Crystal record: Ir3PtAl4 (Pmmm)

Ir3PtAl4 was derived from Ru3PtAl4 (Pmmm) by replacing Ru by Ir.

We optimised the atoms and lattice with plane-wave r2SCAN, keeping the symmetry. For comparison we relaxed it with the hybrid HSE06, PBEsol and the machine-learned potential PET-OMat-S.

Computing times, on virtual CPUs of a shared Intel Xeon server
Method | k-points | One run
r2SCAN | 12×8×4 | 2.5 min on 1 CPU
PBEsol | 12×8×4 | 2.4 min on 1 CPU
r2SCAN (second run) | 12×8×4 | 4.3 min on 2 CPUs
HSE12s | 10×7×3 | 3.1 min on 2 CPUs
HSE06 | 10×7×3 | 2.8 min on 2 CPUs
PET-OMat-S | n/a | under 1 s on 1 CPU
One run is the wall time to compute the 8-atom cell from scratch, at fixed geometry with those k-points, plus any analysis of its bands, orbitals and charges, which differs between methods.

HSE06 tends to make a metal's bands too wide and its moments too large, so a GGA is often nearer to measurement. The density of states is a broadened average over interpolated bands, and can be 20% or more from the value at the Fermi level itself.

The crystal is orthorhombic (Pmmm). Its primitive cell in extended XYZ format, in Å:
8
Lattice="3.2752 0 0 0 4.0885 0 0 0 8.1839" pbc="T T T"
Al 1.638 2.044 0
Al 1.638 2.044 4.092
Al 1.638 0 2.001
Al 1.638 0 6.183
Ir 0 0 0
Ir 0 2.044 2.068
Ir 0 2.044 6.116
Pt 0 0 4.092

Property | r2SCAN | HSE06 | PBEsol | PET-OMat-S
Formation energy (eV/atom) | −1.007 | −1.124 | −0.919 | −0.927
Volume per atom (Å³) | 13.70 | 13.61 | 13.64 | 13.99
Bulk modulus (GPa) | n/a | n/a | 234 | 213
Density of states at E_F (states/eV per atom) | 0.20 | 0.17 | 0.21 | n/a
Shear modulus (GPa) | n/a | n/a | 112 | 101
Debye temperature from elasticity (K) | n/a | n/a | 403 | 383
Highest phonon at Γ (cm⁻¹) | 344 | 339 | 341 | 325

It has no band gap in r2SCAN. It has none in HSE12s or HSE06 either.

At 0 K, r2SCAN finds no imaginary vibration at the zone centre.